Relaxed structures: CoSi

Hydrostatic pressure was applied to CoSi. The atoms and the lattice relaxed at each pressure.

CoSi (P213), at 2 GPa, relaxed in r2SCAN (VASP):
{"group": "P2_13", "cell": {"a": 4.371}, "sites": [["Co", "4a", 0.146, 0.146, 0.146], ["Si", "4a", 0.1562, 0.3438, 0.6562]]}

CoSi (P213), at 2 GPa, relaxed in PBE (Quantum ESPRESSO):
{"group": "P2_13", "cell": {"a": 4.415}, "sites": [["Co", "4a", 0.1455, 0.1455, 0.1455], ["Si", "4a", 0.1566, 0.3434, 0.6566]]}

CoSi (P213), at 4 GPa, relaxed in r2SCAN (VASP):
{"group": "P2_13", "cell": {"a": 4.36}, "sites": [["Co", "4a", 0.1463, 0.1463, 0.1463], ["Si", "4a", 0.1561, 0.3439, 0.6561]]}

CoSi (P213), at 4 GPa, relaxed in PBE (Quantum ESPRESSO):
{"group": "P2_13", "cell": {"a": 4.403}, "sites": [["Co", "4a", 0.1458, 0.1458, 0.1458], ["Si", "4a", 0.1565, 0.3435, 0.6565]]}

CoSi (P213), at 6 GPa, relaxed in r2SCAN (VASP):
{"group": "P2_13", "cell": {"a": 4.35}, "sites": [["Co", "4a", 0.1465, 0.1465, 0.1465], ["Si", "4a", 0.1561, 0.3439, 0.6561]]}

CoSi (P213), at 6 GPa, relaxed in PBE (Quantum ESPRESSO):
{"group": "P2_13", "cell": {"a": 4.391}, "sites": [["Co", "4a", 0.146, 0.146, 0.146], ["Si", "4a", 0.1564, 0.3436, 0.6564]]}

CoSi (P213), at 8 GPa, relaxed in r2SCAN (VASP):
{"group": "P2_13", "cell": {"a": 4.339}, "sites": [["Co", "4a", 0.1466, 0.1466, 0.1466], ["Si", "4a", 0.156, 0.344, 0.656]]}

CoSi (P213), at 8 GPa, relaxed in PBE (Quantum ESPRESSO):
{"group": "P2_13", "cell": {"a": 4.38}, "sites": [["Co", "4a", 0.1462, 0.1462, 0.1462], ["Si", "4a", 0.1563, 0.3437, 0.6563]]}
